Relaxed structures: Ti2NiAu

In Ti2NiAu, every Au atom was replaced by Pd, Ag or Pt. Each began in the structure of Ti2NiAu, and the atoms and the lattice relaxed within its symmetry.

Ti2NiPd (P4mm), relaxed in PBEsol (our DFT code):
{"group": "P4mm", "cell": {"a": 3.119, "c": 5.847}, "sites": [["Ni", "1a", 0, 0, 0.4783], ["Pd", "1b", 0.5, 0.5, 0.7477], ["Ti", "1a", 0, 0, 0.9836], ["Ti", "1b", 0.5, 0.5, 0.2841]]}

Ti2NiPd (P4mm), relaxed in LDA (VASP):
{"group": "P4mm", "cell": {"a": 3.082, "c": 5.801}, "sites": [["Ni", "1a", 0, 0, 0.4782], ["Pd", "1b", 0.5, 0.5, 0.747], ["Ti", "1a", 0, 0, 0.9851], ["Ti", "1b", 0.5, 0.5, 0.2834]]}

Ti2NiPd (P4mm), relaxed in HSE06 (our DFT code):
{"group": "P4mm", "cell": {"a": 3.117, "c": 5.973}, "sites": [["Ni", "1a", 0, 0, 0.4766], ["Pd", "1b", 0.5, 0.5, 0.7477], ["Ti", "1a", 0, 0, 0.9826], ["Ti", "1b", 0.5, 0.5, 0.2868]]}

Ti2NiAg (P4mm), relaxed in PBEsol (our DFT code):
{"group": "P4mm", "cell": {"a": 3.071, "c": 6.257}, "sites": [["Ag", "1b", 0.5, 0.5, 0.732], ["Ni", "1a", 0, 0, 0.4748], ["Ti", "1a", 0, 0, 0.0059], ["Ti", "1b", 0.5, 0.5, 0.2809]]}

Ti2NiAg (P4mm), relaxed in LDA (VASP):
{"group": "P4mm", "cell": {"a": 3.038, "c": 6.184}, "sites": [["Ag", "1b", 0.5, 0.5, 0.7319], ["Ni", "1a", 0, 0, 0.4752], ["Ti", "1a", 0, 0, 0.0058], ["Ti", "1b", 0.5, 0.5, 0.2808]]}

Ti2NiAg (P4mm), relaxed in HSE06 (our DFT code):
{"group": "P4mm", "cell": {"a": 3.065, "c": 6.446}, "sites": [["Ag", "1b", 0.5, 0.5, 0.7308], ["Ni", "1a", 0, 0, 0.4719], ["Ti", "1a", 0, 0, 0.0098], ["Ti", "1b", 0.5, 0.5, 0.2812]]}

Ti2NiPt (P4mm), relaxed in PBEsol (our DFT code):
{"group": "P4mm", "cell": {"a": 3.174, "c": 5.714}, "sites": [["Ni", "1a", 0, 0, 0.4762], ["Pt", "1b", 0.5, 0.5, 0.754], ["Ti", "1a", 0, 0, 0.9786], ["Ti", "1b", 0.5, 0.5, 0.2849]]}

Ti2NiPt (P4mm), relaxed in LDA (VASP):
{"group": "P4mm", "cell": {"a": 3.139, "c": 5.678}, "sites": [["Ni", "1a", 0, 0, 0.4756], ["Pt", "1b", 0.5, 0.5, 0.7529], ["Ti", "1a", 0, 0, 0.9815], ["Ti", "1b", 0.5, 0.5, 0.2837]]}

Ti2NiPt (P4mm), relaxed in HSE06 (our DFT code):
{"group": "P4mm", "cell": {"a": 3.209, "c": 5.747}, "sites": [["Ni", "1a", 0, 0, 0.4721], ["Pt", "1b", 0.5, 0.5, 0.7589], ["Ti", "1a", 0, 0, 0.9694], ["Ti", "1b", 0.5, 0.5, 0.2932]]}
